Relaxed structures: In5GaP5As

One point defect at a time was put into In5GaP5As: Ga vacancy; In vacancy (site 3 of 5). The perfect cell has 48 atoms. Its lattice was held, and the atoms relaxed.

A neutral Ga vacancy in In5GaP5As (P3m1), 48-atom cell, spin-polarized, relaxed in r2SCAN:
{"group": "P3m1", "cell": {"a": 8.295, "c": 20.362}, "sites": [["As", "1b", "1/3", "2/3", 0.381], ["As", "3d", 0.3329, 0.1664, 0.3776], ["Ga", "3d", 0.5011, 0.0022, 0.8305], ["In", "1a", 0, 0, 0.3277], ["In", "1b", "1/3", "2/3", 0.512], ["In", "1b", "1/3", "2/3", 0.9902], ["In", "1c", "2/3", "1/3", 0.1621], ["In", "1c", "2/3", "1/3", 0.6757], ["In", "3d", 0.0024, 0.5012, 0.3291], ["In", "3d", 0.1591, 0.3182, 0.6788], ["In", "3d", 0.1668, 0.3335, 0.1591], ["In", "3d", 0.3325, 0.1663, 0.5076], ["In", "3d", 0.3357, 0.1679, 0.9905], ["P", "1a", 0, 0, 0.2026], ["P", "1a", 0, 0, 0.733], ["P", "1b", "1/3", "2/3", 0.8646], ["P", "1c", "2/3", "1/3", 0.0376], ["P", "1c", "2/3", "1/3", 0.5492], ["P", "3d", 0.0018, 0.5009, 0.204], ["P", "3d", 0.0022, 0.5011, 0.715], ["P", "3d", 0.1651, 0.3303, 0.5516], ["P", "3d", 0.1665, 0.333, 0.0338], ["P", "3d", 0.3584, 0.1792, 0.8659]]}

A neutral Ga vacancy in In5GaP5As (P3m1), 48-atom cell, spin-polarized, relaxed in PBEsol (doubtful):
{"group": "P3m1", "cell": {"a": 8.259, "c": 20.272}, "sites": [["As", "1b", "1/3", "2/3", 0.3829], ["As", "3d", 0.3328, 0.1664, 0.3778], ["Ga", "3d", 0.5025, 0.005, 0.8314], ["In", "1a", 0, 0, 0.3272], ["In", "1b", "1/3", "2/3", 0.5151], ["In", "1b", "1/3", "2/3", 0.989], ["In", "1c", "2/3", "1/3", 0.1593], ["In", "1c", "2/3", "1/3", 0.6753], ["In", "3d", 0.0033, 0.5016, 0.3287], ["In", "3d", 0.157, 0.3139, 0.6816], ["In", "3d", 0.1668, 0.3335, 0.1583], ["In", "3d", 0.332, 0.166, 0.5079], ["In", "3d", 0.3326, 0.1663, 0.9873], ["P", "1a", 0, 0, 0.2021], ["P", "1a", 0, 0, 0.7463], ["P", "1b", "1/3", "2/3", 0.8635], ["P", "1c", "2/3", "1/3", 0.0335], ["P", "1c", "2/3", "1/3", 0.5492], ["P", "3d", 0.001, 0.5005, 0.2032], ["P", "3d", 0.0015, 0.5008, 0.7156], ["P", "3d", 0.1639, 0.3277, 0.5542], ["P", "3d", 0.1664, 0.3328, 0.0329], ["P", "3d", 0.3431, 0.1715, 0.862]]}

A neutral In vacancy (site 3 of 5) in In5GaP5As (P3m1), 48-atom cell, relaxed in r2SCAN:
{"group": "P3m1", "cell": {"a": 8.295, "c": 20.362}, "sites": [["As", "1a", 0, 0, 0.3976], ["As", "3d", 0.0034, 0.5017, 0.3784], ["Ga", "1c", "2/3", "1/3", 0.8309], ["Ga", "3d", 0.1665, 0.333, 0.8316], ["In", "1a", 0, 0, 0.9925], ["In", "1b", "1/3", "2/3", 0.1644], ["In", "1b", "1/3", "2/3", 0.6734], ["In", "1c", "2/3", "1/3", 0.3304], ["In", "3d", 0.001, 0.5005, 0.9926], ["In", "3d", 0.1578, 0.3156, 0.3322], ["In", "3d", 0.332, 0.166, 0.6697], ["In", "3d", 0.333, 0.1665, 0.1614], ["In", "3d", 0.5034, 0.0068, 0.5093], ["P", "1a", 0, 0, 0.8664], ["P", "1b", "1/3", "2/3", 0.0377], ["P", "1b", "1/3", "2/3", 0.548], ["P", "1c", "2/3", "1/3", 0.2046], ["P", "1c", "2/3", "1/3", 0.7146], ["P", "3d", 0.0002, 0.5001, 0.8663], ["P", "3d", 0.1655, 0.3311, 0.2061], ["P", "3d", 0.166, 0.3321, 0.7157], ["P", "3d", 0.3129, 0.1565, 0.5451], ["P", "3d", 0.3333, 0.1667, 0.0357]]}

A neutral In vacancy (site 3 of 5) in In5GaP5As (P3m1), 48-atom cell, relaxed in PBEsol:
{"group": "P3m1", "cell": {"a": 8.259, "c": 20.272}, "sites": [["As", "1a", 0, 0, 0.4045], ["As", "3d", 0.0039, 0.5019, 0.3793], ["Ga", "1c", "2/3", "1/3", 0.8296], ["Ga", "3d", 0.1665, 0.3329, 0.8313], ["In", "1a", 0, 0, 0.9923], ["In", "1b", "1/3", "2/3", 0.1657], ["In", "1b", "1/3", "2/3", 0.6726], ["In", "1c", "2/3", "1/3", 0.3304], ["In", "3d", 0.0014, 0.5007, 0.9924], ["In", "3d", 0.1557, 0.3114, 0.3336], ["In", "3d", 0.3309, 0.1654, 0.6677], ["In", "3d", 0.3327, 0.1663, 0.1615], ["In", "3d", 0.5052, 0.0103, 0.5107], ["P", "1a", 0, 0, 0.866], ["P", "1b", "1/3", "2/3", 0.0385], ["P", "1b", "1/3", "2/3", 0.5473], ["P", "1c", "2/3", "1/3", 0.2046], ["P", "1c", "2/3", "1/3", 0.7124], ["P", "3d", 0, 0.5, 0.8658], ["P", "3d", 0.165, 0.33, 0.2072], ["P", "3d", 0.1658, 0.3316, 0.7149], ["P", "3d", 0.3021, 0.1511, 0.5427], ["P", "3d", 0.3333, 0.1666, 0.0357]]}
